Relaxed structures: GdCuOSe

Films of GdCuOSe with (100) faces were cut to different thicknesses. Each has the bulk's composition, and bare surfaces. The in-plane lattice was held at the bulk's, and all atoms relaxed.

The (100) surface of GdCuOSe (P4/nmm), 3.9 Å film, spin-polarized, relaxed in PBEsol:
8
Lattice="3.876 0 0 0 8.5704 0 0 0 14.938" pbc="T T F"
Se 1.938 7.39 5.996
O 0 3.725 6.628
Cu 0 8.51 6.786
Gd 1.938 2.92 7.355
Gd 0 5.65 7.583
Cu 1.938 0.061 8.152
O 1.938 4.846 8.31
Se 0 1.18 8.942

The (100) surface of GdCuOSe (P4/nmm), 5.8 Å film, spin-polarized, relaxed in PBEsol:
12
Lattice="3.876 0 0 0 8.5704 0 0 0 16.876" pbc="T T F"
Se 1.938 7.219 6.259
O 0 4.182 6.49
Gd 1.938 3.247 6.664
Cu 0 8.381 6.936
Se 0 1.681 8.438
O 1.938 4.455 8.438
Gd 0 5.581 8.438
Cu 1.938 8.094 8.438
Cu 0 8.381 9.94
Gd 1.938 3.247 10.212
O 0 4.182 10.386
Se 1.938 7.219 10.617

The (100) surface of GdCuOSe (P4/nmm), 7.8 Å film, spin-polarized, relaxed in PBEsol:
16
Lattice="3.876 0 0 0 8.5704 0 0 0 18.814" pbc="T T F"
Se 1.938 7.077 6.428
O 0 4.011 6.451
Gd 1.938 3.053 6.722
Cu 0 8.247 6.996
Gd 0 5.41 8.258
Se 0 1.59 8.427
O 1.938 4.265 8.458
Cu 1.938 8.462 8.523
Cu 0 0.108 10.291
O 0 4.306 10.356
Se 1.938 6.98 10.387
Gd 1.938 3.161 10.556
Cu 1.938 0.324 11.818
Gd 0 5.517 12.092
Se 0 1.494 12.386
O 1.938 4.559 12.363
